Crystal record: ZnGa2Se2Te2 (C2)

ZnGa2Se2Te2 was modelled from ZnAl2Se2Te2 (C2; itself made from CdIn2Te4 by substitution) by replacing Al by Ga.

VASP relaxed the cell in PBEsol, with PBE PAW potentials (Zn, Ga_d, Se, Te), a 450 eV cutoff, Gaussian smearing of 0.02 eV. That geometry also served for PBE (GPAW). A copy was also relaxed with the machine-learned potential SevenNet-l3i5.

Computing times, on virtual CPUs of a shared server
Method | k-points | One run
PBEsol (VASP) | 5×5×6 | not given
PBE (GPAW) | 5×5×6 | 3.6 min on 2 CPUs
SevenNet-l3i5 | n/a | under 1 s on 1 CPU
One run is the wall time to compute the 7-atom cell from scratch, at fixed geometry with those k-points, plus any analysis of its bands, orbitals and charges, which differs between methods.

Spin-orbit coupling is left out of the properties listed below, though the crystal holds Te.

The crystal is monoclinic, C2 (No. 5), with a = 8.025 Å, b = 11.222 Å, c = 5.751 Å, β = 133.8°. Its sites are Ga 2a (0, 0.4948, 0), 2b (0, 0.2582, 1/2); Zn 2a (0, 0.9929, 0); Se 4c (0.252, 0.3663, 0.011); Te 4c (0.276, 0.1358, 0.500). Zn has 2 Se at 2.48 and 2 Te at 2.63 Å; Ga has 2 Se at 2.44 to 2.45 and 2 Te at 2.61 to 2.62 Å.

At 0 K, SevenNet-l3i5 finds no imaginary vibration in a supercell of 56 atoms.

Property | Method and value
Band gap (eV) | PBEsol gives 0.80, PBE gives 0.89
Formation energy (eV/atom) | PBEsol gives −0.455, SevenNet-l3i5 gives −0.507
Volume per atom (Å³) | PBEsol gives 26.68, SevenNet-l3i5 gives 28.66
Bulk modulus (GPa) | SevenNet-l3i5 gives 32
Harmonic-mean electron mass (m_e) | PBEsol gives 0.192
Harmonic-mean hole mass (m_e) | PBEsol gives 0.19

In PBEsol the gap is indirect; the valence edge is mainly Te p and Se p.